PdCuGa2 (Fm-3m)

This crystal was derived from PdCuAl2 (Fm-3m) by replacing Al by Ga.

Structure relaxed by r2SCAN in our DFT code. Relaxed separately: PBEsol (our DFT code).

Computing times, on virtual CPUs of a shared AMD EPYC server
Method | k-points | One run
r2SCAN (our DFT code) | 11×11×11 | 20 s on 1 CPU
r2SCAN (VASP) | 11×11×11 | not given
PBEsol (our DFT code) | 11×11×11 | 15 s on 1 CPU
rSCAN (GPAW) | 11×11×11 | not given
HSE06 (our DFT code) | 9×9×9 | 21 s on 4 CPUs
HISS (our DFT code) | 9×9×9 | 22 s on 4 CPUs
RPA@r2SCAN (VASP) | n/a | not given
One run is the wall time to compute the 4-atom cell from scratch, at fixed geometry with those k-points, plus any analysis of its bands, orbitals and charges, which differs between methods. The RPA's time for a cell covers about twenty starts of its program, on the primitive cell and several k-meshes, which count as one run.

A machine-learned potential finds that this structure, once disturbed, distorts and gains at least 32 meV per atom. The plasma energy is the unscreened one, from the bands' slopes on the Fermi surface, which was sampled on a fine grid of its own, and not on the k-mesh. It is not the plasmon's energy, which is shifted by transitions between bands. Among metals that have been measured, Drude fits to optical data mostly come within 10% of such values for simple and noble metals. They are up to about 40% lower for transition metals and their compounds, and lower still for strongly correlated ones. The product ρλ of resistivity and mean free path follows from the Fermi surface alone, which was sampled on a fine grid of its own, and not on the k-mesh. It assumes one mean free path λ for all electrons, and gives neither ρ nor λ by itself. The smaller it is, the less resistivity a thin film's or wire's surfaces add. As a guide to real films it is rough: among metals that have been measured, fits to resistivity against thickness match it for some, and are larger for most, at times tenfold.

Formation energy (eV/atom): r2SCAN gives −0.274, PBEsol gives −0.314
Volume per atom (Å³): r2SCAN gives 13.97, PBEsol gives 13.83
Drude plasma energy (mean over directions), in eV: r2SCAN gives 7.66, PBEsol gives 7.51
Resistivity times mean free path, ρλ (mean over directions), in 10⁻¹⁶ Ω m²: r2SCAN gives 10.64, PBEsol gives 10.30

It has no band gap in r2SCAN. It has none in HSE06 or HISS either. GAM in the program VASP disagrees on the formation energy, giving −0.521 eV/atom.

At 0 K, PBEsol finds almost no stiffness against one strain, though GAM in the program VASP finds no imaginary vibration at the zone centre. The RPA's numerical error is about 5 meV per atom in a crystal with a clear gap and 15 in one without, or at times three times that, so it doesn't resolve smaller differences. In RPA@r2SCAN (VASP), at the r2SCAN geometry, this crystal's formation energy from the elements is −0.337 eV/atom.

The crystal is cubic (Fm-3m). Its primitive cell in POSCAR format:
PdCuGa2
1.0
0 3.0346 3.0346
3.0346 0 3.0346
3.0346 3.0346 0
Ga Cu Pd
2 1 1
Direct
0.25 0.25 0.25
0.75 0.75 0.75
0.5 0.5 0.5
0 0 0